Relaxed structures: InGa2Al2Sb5

Shear strain was applied to InGa2Al2Sb5 between [11-20] and [1-100]. The strain is the decrease of the right angle between them, in hundredths of a radian. Indices refer to the conventional cell of the ordered crystal (R3m). Only the atoms relaxed in the strained cells.

InGa2Al2Sb5 (R3m), +1.8% shear strain between [11-20] and [1-100], relaxed in PBEsol (VASP):
10
Lattice="-2.1642 3.7881 0 -4.397 -0.0396 0 2.1871 -1.2495 17.9506" pbc="T T T"
Sb -2.198 1.25 0.77
In -2.179 1.253 3.584
Sb -4.385 2.503 4.656
Ga -4.365 2.498 7.298
Sb -0.003 -0.001 8.142
Ga 0.008 -0.002 10.791
Sb -2.191 1.248 11.643
Al -2.18 1.249 14.314
Sb -4.381 2.498 15.183
Al -4.371 2.499 17.859

InGa2Al2Sb5 (R3m), +3.6% shear strain between [11-20] and [1-100], relaxed in PBEsol (VASP):
10
Lattice="-2.1299 3.7683 0 -4.397 -0.0791 0 2.1756 -1.2297 17.9506" pbc="T T T"
Sb -2.197 1.23 0.77
In -2.159 1.237 3.584
Sb -4.371 2.467 4.657
Ga -4.331 2.455 7.299
Sb -0.004 -0.004 8.142
Ga 0.013 -0.003 10.791
Sb -2.187 1.228 11.643
Al -2.163 1.228 14.313
Sb -4.366 2.459 15.183
Al -4.345 2.459 17.859

InGa2Al2Sb5 (R3m), +5.4% shear strain between [11-20] and [1-100], relaxed in PBEsol (VASP):
10
Lattice="-2.0957 3.7485 0 -4.397 -0.1187 0 2.1642 -1.2099 17.9506" pbc="T T T"
Sb -2.197 1.212 0.77
In -2.136 1.22 3.583
Sb -4.356 2.431 4.661
Ga -4.294 2.411 7.304
Sb -0.003 -0.007 8.141
Ga 0.018 -0.003 10.79
Sb -2.184 1.209 11.642
Al -2.146 1.208 14.312
Sb -4.353 2.42 15.182
Al -4.32 2.42 17.857
